Relaxed structures: CdSiH6

In CdSiH6, one Si atom in 4 was replaced by Al or Ga. All runs used one cell of 32 atoms, in which the atoms and the lattice relaxed.

CdSiH6 (R-3), relaxed in PBE (VASP):
{"group": "R-3", "cell": {"a": 5.073, "c": 12.448}, "sites": [["Cd", "3b", 0, 0, 0.5], ["H", "18f", 0.0353, 0.5007, 0.7412], ["Si", "3a", 0, 0, 0]]}

Al substituting for Si in CdSiH6 (R-3), 1 in 4, relaxed in PBE (VASP):
{"group": "R-3", "cell": {"a": 10.128, "c": 12.484}, "sites": [["Al", "3a", 0, 0, 0], ["Cd", "3b", 0, 0, 0.5], ["Cd", "9d", 0, 0.5, 0.5], ["H", "18f", 0.0155, 0.7417, 0.2637], ["H", "18f", 0.0229, 0.2452, 0.2562], ["H", "18f", 0.0583, 0.1606, 0.9192], ["H", "18f", 0.0813, 0.8977, 0.4087], ["Si", "9e", 0, 0.5, 0]]}

Ga substituting for Si in CdSiH6 (R-3), 1 in 4, relaxed in PBE (VASP):
{"group": "R-3", "cell": {"a": 10.196, "c": 12.5}, "sites": [["Cd", "3b", 0, 0, 0.5], ["Cd", "9d", 0, 0.5, 0.5], ["Ga", "3a", 0, 0, 0], ["H", "18f", 0.0185, 0.253, 0.2596], ["H", "18f", 0.019, 0.7533, 0.2591], ["H", "18f", 0.0746, 0.1606, 0.9197], ["H", "18f", 0.0855, 0.9016, 0.4081], ["Si", "9e", 0, 0.5, 0]]}
